Orthorhombic Na2ZnCr2O6 from first principles

The starting structure is that of Na2ZnSi2O6 (Fdd2), with Si replaced by Cr.

Method
VASP relaxed the atoms and the lattice in PBE+U, with PBE PAW potentials (O, Na_pv, Cr_pv, Zn), a 520 eV cutoff, Gaussian smearing of 0.05 eV, U = 3.7 eV on Cr d and 4×4×4 k-points along the computed cell's own vectors. r2SCAN was run once at that geometry, with no U, from the same starting spins. Its potential for Cr has the 3p shell in the core. The spins are collinear and spin–orbit coupling is left out, so no moment has an orbital part. An atom's moment is the part within a sphere round it, so the atoms' moments needn't add up to the cell's. In a test, such moments on V to Ni lay typically 0.2 to 0.4 μB from measured ordered moments. In a test, a search of spin orders like the one below ended with antiparallel spins for three in four known antiferromagnets, and with parallel ones for seven in eight ferromagnets.

Computing times, on virtual CPUs of a shared server
Method | k-points | Work | Runs | Total CPU time
PBE+U (VASP) | 4×4×4 | 1 cell of 22 atoms, relaxed | 6 | 2.1 h
r2SCAN (VASP) | 4×4×4 | 1 cell of 22 atoms, fixed geometry | 1 | 49 min
A total includes any relaxation, mostly from another method's geometry, and further runs for band edges, spin states, other properties or references, whose cells and meshes can differ.

The PBE+U formation energy is against the pure elements, each relaxed by the same method but with no U on Cr. It includes the fitted corrections of Wang et al. (2021) that the Materials Project uses: −0.687 eV for each O and −1.999 eV for each Cr. In a test on known compounds, such values lay typically 0.05 eV per atom from measured enthalpies, and over 0.18 in one case of ten. It doesn't show whether the crystal is stable against other compounds.

Structure
The crystal is orthorhombic, Fdd2 (No. 43), with a = 7.453 Å, b = 22.148 Å, c = 7.914 Å. These and the sites are of the conventional cell, and the computed one has 22 atoms.

Element | Site | Position | Spin moment in PBE+U (μB) | Spin moment in r2SCAN (μB)
O | 16b | 0.0287, 0.2389, 0.1344 | −0.03 | 0.00
O | 16b | 0.1824, 0.1389, 0.3175 | −0.04 | −0.02
O | 16b | 0.0407, 0.0756, 0.6224 | −0.02 | 0.01
Na | 16b | 0.2398, 0.0808, 0.0257 | 0.00 | 0.00
Cr | 16b | 0.2232, 0.0804, 0.4767 | 2.04 | 1.92
Zn | 8a | 0, 0, 0.7510 | 0.01 | 0.01

Results
Net spin moment of the 22-atom cell: PBE+U gives 8.00 μB, r2SCAN gives 8.00 μB
Formation energy: PBE+U gives −1.938 eV/atom
Volume: PBE+U gives 14.84 Å³ per atom

In PBE+U the state given has parallel spins, and a gap at the computed k-points. Its spins started with sizes of 4 μB on Cr. The crystal was first relaxed from a start with parallel spins, and two other patterns of signs were then tried at that geometry. The first state is the one given. The nearest other had antiparallel spins that cancel, and lay 2 meV per atom of Cr above it. So small a difference leaves the true order open. The relaxation kept the symmetry of the atoms and their starting spins. Any distortions of under 0.02 Å were then averaged out.